Tetragonal MgRhCo2C from first principles

The starting structure is a calculated one from the Alexandria database (agm001637195).

Method
PBEsol: plane-wave DFT (VASP), gave the structure
SevenNet-0: machine-learned potential, relaxed for itself
MN15-L: meta-GGA DFT (VASP), at the PBEsol geometry

Computing times, on virtual CPUs of a shared Intel Xeon server
Method | k-points | One run
PBEsol (VASP) | 10×10×10 | not given
MN15-L (VASP) | 10×10×10 | not given
r2SCAN (VASP) | 10×10×10 | not given
SevenNet-0 | n/a | under 1 s on 1 CPU
PBEsol+DMFT (w2dynamics) | 16×16×14 | 13 min on 8 CPUs
One run is the wall time to compute the 5-atom cell from scratch, at fixed geometry with those k-points, plus any analysis of its bands, orbitals and charges, which differs between methods. DMFT's k-points and times are for primitive cells, which can have fewer atoms, and one run covers its bands and all the iterations of its loop.

The formation energy's elemental references include diamond-cubic C. MN15-L is a nonseparable meta-GGA of the Minnesota family, fitted mostly to molecules. The density of states is a broadened average over interpolated bands, and can be 20% or more from the value at the Fermi level itself. Bulk MgRhCo2C was computed with parallel spins. At its relaxed geometry under PBEsol, the lower of two antiparallel starts ends within 15 meV per magnetic atom, so the true order is left open. The k-mesh alone can make changes of about 3% in the density of states, so its trend here is hardly resolved. A review of the runs doubts the spin moment per atom and density of states from LDA (GPAW) and LDA (SIESTA), as the smearing may have much effect on the result.

Structure
The crystal is tetragonal, P4/mmm (No. 123), with a = 3.749 Å, c = 4.002 Å. Its sites are C 1d (1/2, 1/2, 1/2); Mg 1a (0, 0, 0); Co 2e (0, 1/2, 1/2); Rh 1c (1/2, 1/2, 0).

Properties
Formation energy (eV/atom): PBEsol gives −0.164, SevenNet-0 gives −0.202
Spin moment per atom (μB): PBEsol gives 0.20, MN15-L gives 0.49
Volume per atom (Å³): PBEsol gives 11.25, SevenNet-0 gives 11.77
Bulk modulus (GPa): PBEsol gives 218, SevenNet-0 gives 167
Density of states at E_F (states/eV per atom): PBEsol gives 0.67, MN15-L gives 0.67

It has no band gap in PBEsol, and the states at the Fermi level are mainly Co d. Local-orbital LDA in the program SIESTA disagrees on the density of states at E_F, giving 0.96 states/eV per atom. LDA in the program GPAW disagrees on the density of states at E_F, giving 0.94 states/eV per atom. Dynamical mean-field theory (PBEsol+DMFT in w2dynamics; U = 7.3 eV and J = 0.88 eV on Co d; U = 4.5 eV and J = 0.67 eV on Rh d) describes the paramagnet at 600 K. Such results depend on U and J. The paramagnet is a Fermi liquid. It has a mass enhancement of 2.1 and no large unscreened d moment.

Stability
At 0 K, PBEsol finds no imaginary vibration at the zone centre.